Tetragonal Ba2BiSbO6 from first principles

Ba2BiSbO6 was built from Ba2BiVO6 (P4/mmm; itself made from BaHfO3 by substitution) by replacing V by Sb.

VASP relaxed the cell in PBEsol, with PBE PAW potentials (O, Sb, Ba_sv_GW, Bi_d), a 520 eV cutoff, Gaussian smearing of 0.1 eV. A copy was also relaxed with the machine-learned potential CHGNet 0.3.0.

Computing times, on virtual CPUs of a shared server
Method | k-points | One run
PBEsol (VASP) | 8×8×4 | 3.4 min on 1 CPU
r2SCAN (VASP) | 8×8×4 | 4.2 min on 2 CPUs
CHGNet 0.3.0 | n/a | under 1 s on 1 CPU
One run is the wall time to compute the 10-atom cell from scratch, at fixed geometry with those k-points, plus any analysis of its bands, orbitals and charges, which differs between methods.

A machine-learned potential finds that this structure, once disturbed, distorts and gains at least 19 meV per atom. The density of states is a broadened average over interpolated bands, and can be 20% or more from the value at the Fermi level itself.

Method | Formation energy (eV/atom) | Volume per atom (Å³) | Bulk modulus (GPa) | Density of states at E_F (states/eV per atom)
PBEsol | −2.037 | 15.82 | n/a | 0.15
CHGNet 0.3.0 | n/a | 16.65 | 128 | n/a

It has no band gap in PBEsol.

At 0 K, CHGNet 0.3.0 finds it unstable, with imaginary vibration at the zone centre (down to 194i cm⁻¹).

The crystal is tetragonal, P4/mmm (No. 123), with a = 4.298 Å, c = 8.564 Å. Its sites are O 2f (0, 1/2, 0), 2g (0, 0, 0.265), 2e (0, 1/2, 1/2); Sb 1b (0, 0, 1/2); Ba 2h (1/2, 1/2, 0.252); Bi 1a (0, 0, 0).